Relaxed structures: Nd2HgSiO6

In Nd2HgSiO6, every Si atom was replaced by Ge or Sn. Each began in the structure of Nd2HgSiO6, and the atoms and the lattice relaxed within its symmetry.

Nd2HgGeO6 (P4/mmm), held on the lattice of Nd2HgSiO6, spin-polarized, relaxed in PBEsol (VASP):
{"group": "P4/mmm", "cell": {"a": 3.954, "c": 8.057}, "sites": [["Ge", "1a", 0, 0, 0], ["Hg", "1b", 0, 0, 0.5], ["Nd", "2h", 0.5, 0.5, 0.2414], ["O", "2e", 0, 0.5, 0.5], ["O", "2f", 0, 0.5, 0], ["O", "2g", 0, 0, 0.2175]]}
